Relaxed structures: Au3Cu7

In Au3Cu7, every Au atom was replaced by Li, Ag or Hg. Each began in the structure of Au3Cu7, and the atoms and the lattice relaxed within its symmetry.

Au3Cu7 (C2/m), relaxed in PBEsol (VASP):
{"group": "C2/m", "cell": {"a": 13.551, "b": 3.74, "c": 5.301, "beta": 101.98}, "sites": [["Au", "2c", 0, 0, 0.5], ["Au", "4i", 0.1955, 0, 0.1092], ["Cu", "2a", 0, 0, 0], ["Cu", "4i", 0.0972, 0.5, 0.8026], ["Cu", "4i", 0.0995, 0.5, 0.306], ["Cu", "4i", 0.1997, 0, 0.6005]]}

Li3Cu7 (C2/m), relaxed in PBEsol (VASP):
{"group": "C2/m", "cell": {"a": 12.897, "b": 3.596, "c": 5.066, "beta": 99.43}, "sites": [["Cu", "2a", 0, 0, 0], ["Cu", "4i", 0.0967, 0.5, 0.7928], ["Cu", "4i", 0.1019, 0.5, 0.2955], ["Cu", "4i", 0.1981, 0, 0.5894], ["Li", "2c", 0, 0, 0.5], ["Li", "4i", 0.2, 0, 0.0991]]}

Ag3Cu7 (C2/m), relaxed in PBEsol (VASP):
{"group": "C2/m", "cell": {"a": 13.474, "b": 3.721, "c": 5.305, "beta": 101.83}, "sites": [["Ag", "2c", 0, 0, 0.5], ["Ag", "4i", 0.1969, 0, 0.1056], ["Cu", "2a", 0, 0, 0], ["Cu", "4i", 0.0961, 0.5, 0.8025], ["Cu", "4i", 0.1001, 0.5, 0.305], ["Cu", "4i", 0.1999, 0, 0.5965]]}

Hg3Cu7 (C2/m), relaxed in PBEsol (VASP):
{"group": "C2/m", "cell": {"a": 13.904, "b": 3.916, "c": 5.369, "beta": 105.16}, "sites": [["Cu", "2a", 0, 0, 0], ["Cu", "4i", 0.0922, 0.5, 0.8128], ["Cu", "4i", 0.1003, 0.5, 0.3121], ["Cu", "4i", 0.199, 0, 0.6014], ["Hg", "2c", 0, 0, 0.5], ["Hg", "4i", 0.1963, 0, 0.1157]]}

Li3Cu7 (C2/m), held on the lattice of Au3Cu7, relaxed in r2SCAN (VASP):
{"group": "C2/m", "cell": {"a": 13.636, "b": 3.771, "c": 5.336, "beta": 102.31}, "sites": [["Cu", "2a", 0, 0, 0], ["Cu", "4i", 0.0926, 0.5, 0.7937], ["Cu", "4i", 0.1022, 0.5, 0.2988], ["Cu", "4i", 0.1982, 0, 0.5833], ["Li", "2c", 0, 0, 0.5], ["Li", "4i", 0.1982, 0, 0.1016]]}

Li3Cu7 (C2/m), held on the lattice of Au3Cu7, relaxed in PBEsol (VASP):
{"group": "C2/m", "cell": {"a": 13.552, "b": 3.74, "c": 5.301, "beta": 101.98}, "sites": [["Cu", "2a", 0, 0, 0], ["Cu", "4i", 0.0934, 0.5, 0.7919], ["Cu", "4i", 0.1019, 0.5, 0.2976], ["Cu", "4i", 0.198, 0, 0.5833], ["Li", "2c", 0, 0, 0.5], ["Li", "4i", 0.1984, 0, 0.1006]]}
